Relaxed structures: Sn

Biaxial strain was applied to pure Sn in the (111) plane. Positive strain is tensile. The atoms and the rest of the lattice relaxed, so that the only stress is the imposed one.

Sn (Fd-3m), -1.2% biaxial strain in the (111) plane, relaxed in PBEsol (our DFT code):
{"group": "R-3m", "cell": {"a": 4.569, "c": 11.427}, "sites": [["Sn", "6c", 0, 0, 0.1237]]}

Sn (Fd-3m), -1.2% biaxial strain in the (111) plane, relaxed in PBE (GPAW):
{"group": "R-3m", "cell": {"a": 4.635, "c": 11.587}, "sites": [["Sn", "6c", 0, 0, 0.3762]]}

Sn (Fd-3m), -1.2% biaxial strain in the (111) plane, relaxed in r2SCAN+rVV10 (VASP):
{"group": "R-3m", "cell": {"a": 4.566, "c": 11.398}, "sites": [["Sn", "6c", 0, 0, 0.124]]}

Sn (Fd-3m), +1.2% biaxial strain in the (111) plane, relaxed in PBEsol (our DFT code):
{"group": "R-3m", "cell": {"a": 4.68, "c": 11.229}, "sites": [["Sn", "6c", 0, 0, 0.3736]]}

Sn (Fd-3m), +1.2% biaxial strain in the (111) plane, relaxed in PBE (GPAW):
{"group": "R-3m", "cell": {"a": 4.748, "c": 11.403}, "sites": [["Sn", "6c", 0, 0, 0.3738]]}

Sn (Fd-3m), +1.2% biaxial strain in the (111) plane, relaxed in r2SCAN+rVV10 (VASP):
{"group": "R-3m", "cell": {"a": 4.677, "c": 11.237}, "sites": [["Sn", "6c", 0, 0, 0.3739]]}

Sn (Fd-3m), +2.4% biaxial strain in the (111) plane, relaxed in PBEsol (our DFT code):
{"group": "R-3m", "cell": {"a": 4.736, "c": 11.155}, "sites": [["Sn", "6c", 0, 0, 0.3726]]}

Sn (Fd-3m), +2.4% biaxial strain in the (111) plane, relaxed in PBE (GPAW):
{"group": "R-3m", "cell": {"a": 4.804, "c": 11.335}, "sites": [["Sn", "6c", 0, 0, 0.3728]]}

Sn (Fd-3m), +2.4% biaxial strain in the (111) plane, relaxed in r2SCAN+rVV10 (VASP):
{"group": "R-3m", "cell": {"a": 4.733, "c": 11.151}, "sites": [["Sn", "6c", 0, 0, 0.3727]]}

Sn (Fd-3m), +2.4% biaxial strain in the (111) plane, other dimensions held, relaxed in PBEsol (our DFT code):
{"group": "R-3m", "cell": {"a": 4.736, "c": 11.328}, "sites": [["Sn", "6c", 0, 0, 0.3735]]}

Sn (Fd-3m), +2.4% biaxial strain in the (111) plane, other dimensions held, relaxed in PBE (GPAW):
{"group": "R-3m", "cell": {"a": 4.804, "c": 11.492}, "sites": [["Sn", "6c", 0, 0, 0.3736]]}

Sn (Fd-3m), +2.4% biaxial strain in the (111) plane, other dimensions held, relaxed in r2SCAN+rVV10 (VASP):
{"group": "R-3m", "cell": {"a": 4.733, "c": 11.321}, "sites": [["Sn", "6c", 0, 0, 0.3737]]}
